Relaxed structures: Li2TaNbN4

Films of Li2TaNbN4 with (010) faces were cut to different thicknesses. Each has the bulk's composition, and bare surfaces. Indices refer to the conventional cell of the ordered crystal (C2/m). On the hexagonal axes of the simpler crystal in which Nb and Ta aren't told apart, (010) is of the type {11-20}. The in-plane lattice was held at the bulk's, and all atoms relaxed.

The (010) surface of Li2TaNbN4 (C2/m), 4.6 Å film, relaxed in LDA (VASP):
24
Lattice="5.2873 0.002 0 -1.7626 9.887 0 0 0 16.0531" pbc="T T F"
N 4.314 1.02 6.525
N 2.74 3.922 6.53
N 0.785 5.967 6.53
N -0.789 8.869 6.525
Ta 2.644 0.001 6.623
Nb -0.881 4.943 6.618
Li 0.895 2.483 6.7
Li 2.63 7.406 6.7
Nb 0 0 8.027
N 1.839 1.131 8.027
Li 3.539 2.479 8.027
N -0.059 3.817 8.027
Ta 1.762 4.944 8.027
N 3.584 6.072 8.027
Li -0.014 7.41 8.027
N 1.686 8.758 8.027
Ta 2.644 0.001 9.43
Li 0.895 2.483 9.353
Nb -0.881 4.943 9.435
Li 2.63 7.406 9.353
N 4.314 1.02 9.528
N 2.74 3.922 9.523
N 0.785 5.967 9.523
N -0.789 8.869 9.528

The (010) surface of Li2TaNbN4 (C2/m), 6.1 Å film, relaxed in LDA (VASP):
32
Lattice="5.2873 0.002 0 -1.7626 9.887 0 0 0 17.5796" pbc="T T F"
N 4.296 1.057 6.507
N -0.771 8.832 6.507
N 2.758 3.872 6.565
N 0.767 6.017 6.565
Ta 2.644 0.001 6.706
Li 0.946 2.505 6.78
Nb -0.881 4.943 6.754
Li 2.579 7.384 6.78
Nb 0 0 7.748
Ta 1.762 4.944 7.819
Li 3.549 2.476 7.942
Li -0.025 7.413 7.942
N 1.78 1.125 7.978
N -0.003 3.811 8.009
N 3.528 6.078 8.009
N 1.745 8.764 7.978
N 4.409 1.134 9.57
Li 0.857 2.47 9.637
N 2.626 3.82 9.602
N 0.899 6.069 9.602
Li 2.668 7.419 9.637
N -0.884 8.755 9.57
Ta 2.644 0.001 9.761
Nb -0.881 4.943 9.832
Nb 0 0 10.825
Li 3.46 2.44 10.799
Li 0.064 7.449 10.799
Ta 1.762 4.944 10.873
N 1.648 1.074 11.014
N 1.876 8.815 11.014
N 0.11 3.888 11.072
N 3.415 6.001 11.072

The (010) surface of Li2TaNbN4 (C2/m), 7.6 Å film, relaxed in LDA (VASP):
40
Lattice="5.2873 0.002 0 -1.7626 9.887 0 0 0 19.1061" pbc="T T F"
N 4.301 1.036 6.521
N 2.754 3.898 6.534
N 0.77 5.991 6.534
N -0.776 8.853 6.521
Ta 2.644 0.001 6.665
Nb -0.881 4.943 6.657
Li 0.908 2.483 6.75
Li 2.617 7.406 6.75
Nb 0 0 7.87
Ta 1.762 4.944 7.888
N 1.812 1.133 7.995
Li 3.538 2.473 8.032
N -0.04 3.816 7.991
N 3.565 6.073 7.991
Li -0.013 7.416 8.032
N 1.712 8.756 7.995
Ta 2.644 0.001 9.553
N 4.396 1.072 9.553
Li 0.863 2.46 9.553
N 2.656 3.885 9.553
Nb -0.881 4.943 9.553
N 0.869 6.004 9.553
Li 2.662 7.429 9.553
N -0.872 8.817 9.553
N 1.812 1.133 11.111
Li 3.538 2.473 11.074
N -0.04 3.816 11.115
N 3.565 6.073 11.115
Li -0.013 7.416 11.074
N 1.712 8.756 11.111
Nb 0 0 11.236
Ta 1.762 4.944 11.218
Ta 2.644 0.001 12.442
Li 0.908 2.483 12.356
Nb -0.881 4.943 12.449
Li 2.617 7.406 12.356
N 4.301 1.036 12.585
N 2.754 3.898 12.572
N 0.77 5.991 12.572
N -0.776 8.853 12.585
